Relaxed structures: InTe

Hydrostatic pressure was applied to InTe. The atoms and the lattice relaxed at each pressure.

InTe (Fm-3m), at 0.5 GPa, relaxed in r2SCAN (VASP):
{"group": "Fm-3m", "cell": {"a": 6.209}, "sites": [["In", "4a", 0, 0, 0], ["Te", "4b", 0, 0, 0.5]]}

InTe (Fm-3m), at 0.5 GPa, relaxed in PBEsol (GPAW):
{"group": "Fm-3m", "cell": {"a": 6.12}, "sites": [["In", "4a", 0, 0, 0], ["Te", "4b", 0, 0, 0.5]]}

InTe (Fm-3m), at 0.5 GPa, relaxed in r2SCAN+D3(BJ) (GPAW):
{"group": "Fm-3m", "cell": {"a": 6.155}, "sites": [["In", "4a", 0, 0, 0], ["Te", "4b", 0, 0, 0.5]]}

InTe (Fm-3m), at 1 GPa, relaxed in r2SCAN (VASP):
{"group": "Fm-3m", "cell": {"a": 6.188}, "sites": [["In", "4a", 0, 0, 0], ["Te", "4b", 0, 0, 0.5]]}

InTe (Fm-3m), at 1 GPa, relaxed in PBEsol (GPAW):
{"group": "Fm-3m", "cell": {"a": 6.102}, "sites": [["In", "4a", 0, 0, 0], ["Te", "4b", 0, 0, 0.5]]}

InTe (Fm-3m), at 1 GPa, relaxed in r2SCAN+D3(BJ) (GPAW):
{"group": "Fm-3m", "cell": {"a": 6.136}, "sites": [["In", "4a", 0, 0, 0], ["Te", "4b", 0, 0, 0.5]]}

InTe (Fm-3m), at 2 GPa, relaxed in r2SCAN (VASP):
{"group": "Fm-3m", "cell": {"a": 6.149}, "sites": [["In", "4a", 0, 0, 0], ["Te", "4b", 0, 0, 0.5]]}

InTe (Fm-3m), at 2 GPa, relaxed in LDA (VASP):
{"group": "Fm-3m", "cell": {"a": 6.035}, "sites": [["In", "4a", 0, 0, 0], ["Te", "4b", 0, 0, 0.5]]}

InTe (Fm-3m), at 2 GPa, relaxed in r2SCAN+D3(BJ) (GPAW):
{"group": "Fm-3m", "cell": {"a": 6.099}, "sites": [["In", "4a", 0, 0, 0], ["Te", "4b", 0, 0, 0.5]]}
